Crystal record: Ni2SiGe (P4/mmm)

This crystal was built from Ti2SiGe (Pmm2; itself made from TiSi by substitution) by replacing Ti by Ni.

Method
PBE: plane-wave DFT (GPAW), gave the structure
LDA: plane-wave DFT (VASP), relaxed for itself

Computing times, on virtual CPUs of a shared server
Method | k-points | One run
PBE (GPAW) | 11×10×9 | 2.4 min on 2 CPUs
LDA (VASP) | 11×10×9 | not given
r2SCAN (VASP) | 11×10×9 | not given
One run is the wall time to compute the 4-atom cell from scratch, at fixed geometry with those k-points, plus any analysis of its bands, orbitals and charges, which differs between methods.

The cell's proportions changed by 51% as it relaxed. A machine-learned potential finds that this structure, once disturbed, distorts and gains at least 108 meV per atom. The density of states is a broadened average over interpolated bands, and can be 20% or more from the value at the Fermi level itself. In a related crystal, the mean Fermi velocity still moved on a denser k-mesh. The properties listed below are for a state with no moment on Ni. The Fermi velocity is from interpolated bands, which at times puts it 10 to 20% too low.

Properties
Property | PBE | LDA
Formation energy (eV/atom) | −0.138 | −0.227
Volume per atom (Å³) | 12.33 | 11.55
Density of states at E_F (states/eV per atom) | 0.48 | 0.43
Mean Fermi velocity (10⁵ m/s) | 5.5 | 5.8

It has no band gap in PBE. The machine-learned potential SevenNet-0 has no result, as it relaxes the parent to another structure.

Structure
The crystal is tetragonal (P4/mmm). Its primitive cell in extended XYZ format, in Å:
4
Lattice="4.1591 0 0 0 2.8506 0 0 0 4.1591" pbc="T T T"
Si 0 1.425 2.291
Ni 0 0 0.211
Ni 2.08 0 2.291
Ge 2.08 1.425 0.211